Relaxed structures: GeSi5C5Sn

Biaxial strain was applied to GeSi5C5Sn in the (0001) plane. Positive strain is tensile. Indices refer to the conventional cell of the ordered crystal (P3m1). The atoms and the rest of the lattice relaxed, so that the only stress is the imposed one.

GeSi5C5Sn (P3m1), unstable to distortion according to a learned potential, relaxed in rev-vdW-DF2 (VASP):
{"group": "P3m1", "cell": {"a": 3.09, "c": 18.865}, "sites": [["C", "1a", 0, 0, 0.5714], ["C", "1b", "1/3", "2/3", 0.4368], ["C", "1b", "1/3", "2/3", 0.8389], ["C", "1c", "2/3", "1/3", 0.7053], ["C", "1c", "2/3", "1/3", 0.9719], ["Ge", "1a", 0, 0, 0.2707], ["Si", "1a", 0, 0, 0.4034], ["Si", "1a", 0, 0, 0.6722], ["Si", "1b", "1/3", "2/3", 0.5381], ["Si", "1b", "1/3", "2/3", 0.9403], ["Si", "1c", "2/3", "1/3", 0.8061], ["Sn", "1c", "2/3", "1/3", 0.0913]]}

GeSi5C5Sn (P3m1), -2.4% biaxial strain in the (0001) plane, relaxed in rev-vdW-DF2 (VASP):
{"group": "P3m1", "cell": {"a": 3.016, "c": 18.927}, "sites": [["C", "1a", 0, 0, 0.5717], ["C", "1b", "1/3", "2/3", 0.4369], ["C", "1b", "1/3", "2/3", 0.8396], ["C", "1c", "2/3", "1/3", 0.7058], ["C", "1c", "2/3", "1/3", 0.973], ["Ge", "1a", 0, 0, 0.2701], ["Si", "1a", 0, 0, 0.4025], ["Si", "1a", 0, 0, 0.6717], ["Si", "1b", "1/3", "2/3", 0.5375], ["Si", "1b", "1/3", "2/3", 0.9403], ["Si", "1c", "2/3", "1/3", 0.8058], ["Sn", "1c", "2/3", "1/3", 0.0913]]}

GeSi5C5Sn (P3m1), -1.2% biaxial strain in the (0001) plane, relaxed in rev-vdW-DF2 (VASP):
{"group": "P3m1", "cell": {"a": 3.053, "c": 18.894}, "sites": [["C", "1a", 0, 0, 0.5715], ["C", "1b", "1/3", "2/3", 0.4368], ["C", "1b", "1/3", "2/3", 0.8392], ["C", "1c", "2/3", "1/3", 0.7055], ["C", "1c", "2/3", "1/3", 0.9724], ["Ge", "1a", 0, 0, 0.2704], ["Si", "1a", 0, 0, 0.403], ["Si", "1a", 0, 0, 0.672], ["Si", "1b", "1/3", "2/3", 0.5378], ["Si", "1b", "1/3", "2/3", 0.9403], ["Si", "1c", "2/3", "1/3", 0.806], ["Sn", "1c", "2/3", "1/3", 0.0913]]}

GeSi5C5Sn (P3m1), +1.2% biaxial strain in the (0001) plane, relaxed in rev-vdW-DF2 (VASP):
{"group": "P3m1", "cell": {"a": 3.127, "c": 18.832}, "sites": [["C", "1a", 0, 0, 0.5713], ["C", "1b", "1/3", "2/3", 0.4367], ["C", "1b", "1/3", "2/3", 0.8386], ["C", "1c", "2/3", "1/3", 0.7051], ["C", "1c", "2/3", "1/3", 0.9715], ["Ge", "1a", 0, 0, 0.2708], ["Si", "1a", 0, 0, 0.4037], ["Si", "1a", 0, 0, 0.6724], ["Si", "1b", "1/3", "2/3", 0.5383], ["Si", "1b", "1/3", "2/3", 0.9403], ["Si", "1c", "2/3", "1/3", 0.8062], ["Sn", "1c", "2/3", "1/3", 0.0913]]}

GeSi5C5Sn (P3m1), +2.4% biaxial strain in the (0001) plane, relaxed in rev-vdW-DF2 (VASP):
{"group": "P3m1", "cell": {"a": 3.164, "c": 18.805}, "sites": [["C", "1a", 0, 0, 0.5712], ["C", "1b", "1/3", "2/3", 0.4367], ["C", "1b", "1/3", "2/3", 0.8382], ["C", "1c", "2/3", "1/3", 0.7049], ["C", "1c", "2/3", "1/3", 0.9711], ["Ge", "1a", 0, 0, 0.2711], ["Si", "1a", 0, 0, 0.404], ["Si", "1a", 0, 0, 0.6726], ["Si", "1b", "1/3", "2/3", 0.5386], ["Si", "1b", "1/3", "2/3", 0.9403], ["Si", "1c", "2/3", "1/3", 0.8062], ["Sn", "1c", "2/3", "1/3", 0.0913]]}

GeSi5C5Sn (P3m1), +2.4% biaxial strain in the (0001) plane, other dimensions held, relaxed in rev-vdW-DF2 (VASP):
{"group": "P3m1", "cell": {"a": 3.164, "c": 18.865}, "sites": [["C", "1a", 0, 0, 0.5715], ["C", "1b", "1/3", "2/3", 0.4373], ["C", "1b", "1/3", "2/3", 0.8379], ["C", "1c", "2/3", "1/3", 0.7049], ["C", "1c", "2/3", "1/3", 0.9704], ["Ge", "1a", 0, 0, 0.272], ["Si", "1a", 0, 0, 0.4047], ["Si", "1a", 0, 0, 0.6726], ["Si", "1b", "1/3", "2/3", 0.5389], ["Si", "1b", "1/3", "2/3", 0.9397], ["Si", "1c", "2/3", "1/3", 0.8059], ["Sn", "1c", "2/3", "1/3", 0.0904]]}
